Ba6Sr5CaMg4 (C2/m)

This crystal was modelled from Ba3Sr3Mg2 (Immm) by replacing 16.7% of the Sr by Ca in an ordered pattern.

Method
The geometry is from r2SCAN (VASP, 520 eV cutoff) under symmetry constraints. Values from PBEsol (Quantum ESPRESSO) and the machine-learned potential PET-MAD-S 1.6 follow a separate relaxation.

Computing times, on virtual CPUs of a shared Intel Xeon server
Method | k-points | One run
r2SCAN (VASP) | 4×4×4 | not given
r2SCAN (GPAW) | 4×4×4 | 27 min on 8 CPUs
PBEsol (Quantum ESPRESSO) | 4×4×4 | not given
PET-MAD-S 1.6 | n/a | under 1 s on 1 CPU
One run is the wall time to compute the 16-atom cell from scratch, at fixed geometry with those k-points, plus any analysis of its bands, orbitals and charges, which differs between methods.

The density of states is a broadened average over interpolated bands, and can be 20% or more from the value at the Fermi level itself. The k-mesh alone can make changes of about 3% in the density of states, so its trend here is hardly resolved.

Properties
Property | r2SCAN | PBEsol | PET-MAD-S 1.6
Formation energy (eV/atom) | −0.015 | −0.020 | −0.011
Volume per atom (Å³) | 49.53 | 45.80 | 49.47
Bulk modulus (GPa) | n/a | n/a | 11
Density of states within 0.4 eV of E_F (states/eV per atom) | 1.17 | 1.27 | n/a

It has no band gap in r2SCAN.

Stability
At 0 K, PET-MAD-S 1.6 finds no imaginary vibration in a supercell of 64 atoms.

Structure
data_Ba6Sr5CaMg4
_symmetry_space_group_name_H-M 'C2/m'
_symmetry_Int_Tables_number 12
_cell_length_a 8.496
_cell_length_b 21.959
_cell_length_c 8.496
_cell_angle_alpha 90
_cell_angle_beta 90.13
_cell_angle_gamma 90
loop_
_atom_site_label
_atom_site_fract_x
_atom_site_fract_y
_atom_site_fract_z
Mg1 0 0.2529 0.5
Mg2 0 0.2486 0
Ca1 0 0 0.5
Sr1 0 0.5 0
Sr2 0.2516 0.3457 0.2515
Ba1 0 0 0
Ba2 0 0.5 0.5
Ba3 0.248 0.1499 0.2515